Sc3Y2GaN6 (R3)

This crystal was built from ScInN2 (P3m1; itself made from InN by substitution) by replacing 33.3% of the In by Ga in an ordered pattern, then replacing In by Y.

Method
Structure relaxed by PBE in our DFT code. Also run on that structure: G0W0@PBE (VASP). Relaxed separately: the machine-learned potential PET-OMAD-S.

Computing times, on virtual CPUs of a shared Intel Xeon (Granite Rapids) server
Method | k-points | One run
PBE (our DFT code) | 5×5×5 | 58 s on 1 CPU
r2SCAN (our DFT code) | 5×5×5 | 45 s on 1 CPU
HSE06 (VASP) | 3×3×3 | not given
G0W0@PBE (VASP) | 2×2×2 | not given
PET-OMAD-S | n/a | under 1 s on 1 CPU
One run is the wall time to compute the 12-atom cell from scratch, at fixed geometry with those k-points, plus any analysis of its bands, orbitals and charges, which differs between methods.

The G0W0@PBE k-mesh misses a band edge, which was reached by a step of 0.36 eV along the PBE bands.

Structure
The crystal is trigonal (R3). Its primitive cell in POSCAR format:
Sc3Y2GaN6
1.0
-5.5898 3.2273 0
-5.5898 -3.2273 0
3.7265 0 4.8401
N Sc Ga Y
6 3 1 2
Direct
0.314 0.314 0.942
0.6453 0.6453 0.9358
0.9656 0.9656 0.8968
0.1415 0.8377 0.418
0.4389 0.1415 0.418
0.8377 0.4389 0.418
0.9925 0.6621 0.958
0.3034 0.9925 0.958
0.6621 0.3034 0.958
0.1638 0.1638 0.4915
0.4844 0.4844 0.4533
0.8108 0.8108 0.4325

Properties
Property | PBE | G0W0@PBE | PET-OMAD-S
Band gap (eV) | 1.40 | 2.44 | n/a
Formation energy (eV/atom) | −1.399 | n/a | −1.562
Volume per atom (Å³) | 14.55 | n/a | 14.05
Mean static permittivity | 25.4 | n/a | n/a
Bulk modulus (GPa) | 131 | n/a | 147

In PBE the gap is indirect; the valence edge is mainly N p; the conduction edge is mainly Sc d and Y d.

Stability
At 0 K, PBE finds no imaginary vibration at the zone centre.